Relaxed structures: Pt3Hg

Films of Pt3Hg with (111) faces were cut to different thicknesses. Each has the bulk's composition, and bare surfaces. The in-plane lattice was held at the bulk's, and all atoms relaxed.

Pt3Hg (Pm-3m), relaxed in r2SCAN (VASP):
{"group": "Pm-3m", "cell": {"a": 4.04}, "sites": [["Hg", "1a", 0, 0, 0], ["Pt", "3c", 0, 0.5, 0.5]]}

Pt3Hg (Pm-3m), relaxed in PBEsol (VASP):
{"group": "Pm-3m", "cell": {"a": 4.007}, "sites": [["Hg", "1a", 0, 0, 0], ["Pt", "3c", 0, 0.5, 0.5]]}

The (111) surface of Pt3Hg (Pm-3m), 4.6 Å film, relaxed in r2SCAN (VASP):
8
Lattice="5.7128 0 0 -2.8564 4.9474 0 0 0 15.309" pbc="T T F"
Hg 2.856 1.649 6.022
Pt 0 1.717 6.619
Pt -1.369 4.089 6.619
Pt 1.369 4.089 6.619
Pt 1.487 0.858 8.69
Pt 4.226 0.858 8.69
Pt 2.856 3.23 8.69
Hg 0 3.298 9.287

The (111) surface of Pt3Hg (Pm-3m), 4.6 Å film, relaxed in PBEsol (VASP):
8
Lattice="5.6674 0 0 -2.8337 4.9081 0 0 0 15.309" pbc="T T F"
Hg 2.834 1.636 6.083
Pt 0 1.696 6.617
Pt -1.365 4.06 6.617
Pt 1.365 4.06 6.617
Pt 1.468 0.848 8.692
Pt 4.199 0.848 8.692
Pt 2.834 3.213 8.692
Hg 0 3.272 9.226

The (111) surface of Pt3Hg (Pm-3m), 6.9 Å film, relaxed in r2SCAN (VASP):
12
Lattice="5.7128 0 0 -2.8564 4.9474 0 0 0 17.618" pbc="T T F"
Hg 2.856 1.649 6.12
Pt 0 1.625 6.575
Pt -1.449 4.135 6.575
Pt 1.449 4.135 6.575
Pt 1.428 0.825 8.809
Pt 4.285 0.825 8.809
Hg 0 3.298 8.809
Pt 2.856 3.298 8.809
Pt 2.856 0.024 11.043
Pt 1.449 2.462 11.043
Pt 4.264 2.462 11.043
Hg 0 0 11.498

The (111) surface of Pt3Hg (Pm-3m), 6.9 Å film, relaxed in PBEsol (VASP):
12
Lattice="5.6674 0 0 -2.8337 4.9081 0 0 0 17.618" pbc="T T F"
Hg 2.834 1.636 6.179
Pt 0 1.615 6.584
Pt -1.435 4.1 6.584
Pt 1.435 4.1 6.584
Pt 1.417 0.818 8.809
Pt 4.251 0.818 8.809
Hg 0 3.272 8.809
Pt 2.834 3.272 8.809
Pt 2.834 0.021 11.034
Pt 1.435 2.444 11.034
Pt 4.233 2.444 11.034
Hg 0 0 11.439

The (111) surface of Pt3Hg (Pm-3m), 9.2 Å film, relaxed in r2SCAN (VASP):
16
Lattice="5.7128 0 0 -2.8564 4.9474 0 0 0 19.9269" pbc="T T F"
Hg 2.856 1.649 6.102
Pt 0 1.62 6.59
Pt -1.454 4.138 6.59
Pt 1.454 4.138 6.59
Pt 1.465 0.846 8.808
Pt 4.248 0.846 8.808
Hg 0 3.298 8.848
Pt 2.856 3.256 8.808
Hg 0 0 11.079
Pt 2.856 0.043 11.119
Pt 1.465 2.452 11.119
Pt 4.248 2.452 11.119
Pt 0 1.679 13.337
Pt -1.403 4.108 13.337
Pt 1.403 4.108 13.337
Hg 2.856 1.649 13.825

The (111) surface of Pt3Hg (Pm-3m), 9.2 Å film, relaxed in PBEsol (VASP):
16
Lattice="5.6674 0 0 -2.8337 4.9081 0 0 0 19.9269" pbc="T T F"
Hg 2.834 1.636 6.173
Pt 0 1.611 6.609
Pt -1.438 4.103 6.609
Pt 1.438 4.103 6.609
Pt 1.452 0.838 8.815
Pt 4.216 0.838 8.815
Pt 2.834 3.232 8.815
Hg 0 3.272 8.857
Hg 0 0 11.069
Pt 2.834 0.04 11.112
Pt 1.452 2.434 11.112
Pt 4.216 2.434 11.112
Pt 0 1.661 13.318
Pt -1.395 4.078 13.318
Pt 1.395 4.078 13.318
Hg 2.834 1.636 13.754

The (111) surface of Pt3Hg (Pm-3m), 11.5 Å film, relaxed in r2SCAN (VASP):
20
Lattice="5.7128 0 0 -2.8564 4.9474 0 0 0 22.2359" pbc="T T F"
Hg 2.856 1.649 6.089
Pt 0 1.621 6.566
Pt -1.452 4.137 6.566
Pt 1.452 4.137 6.566
Pt 1.459 0.842 8.811
Pt 4.254 0.842 8.811
Hg 0 3.298 8.814
Pt 2.856 3.263 8.811
Hg 0 0 11.118
Pt 2.856 0 11.118
Pt -1.428 2.474 11.118
Pt 1.428 2.474 11.118
Hg 2.856 1.649 13.422
Pt 0 1.685 13.424
Pt -1.397 4.105 13.424
Pt 1.397 4.105 13.424
Pt 1.404 0.811 15.67
Pt 4.309 0.811 15.67
Pt 2.856 3.326 15.67
Hg 0 3.298 16.146

The (111) surface of Pt3Hg (Pm-3m), 11.5 Å film, relaxed in PBEsol (VASP):
20
Lattice="5.6674 0 0 -2.8337 4.9081 0 0 0 22.2359" pbc="T T F"
Hg 2.834 1.636 6.182
Pt 0 1.612 6.593
Pt -1.438 4.102 6.593
Pt 1.438 4.102 6.593
Pt 1.445 0.834 8.827
Pt 4.223 0.834 8.827
Pt 2.834 3.24 8.827
Hg 0 3.272 8.832
Hg 0 0 11.118
Pt 2.834 0 11.118
Pt -1.417 2.454 11.118
Pt 1.417 2.454 11.118
Hg 2.834 1.636 13.404
Pt 0 1.668 13.409
Pt -1.389 4.074 13.409
Pt 1.389 4.074 13.409
Pt 1.396 0.806 15.642
Pt 4.272 0.806 15.642
Pt 2.834 3.296 15.642
Hg 0 3.272 16.054
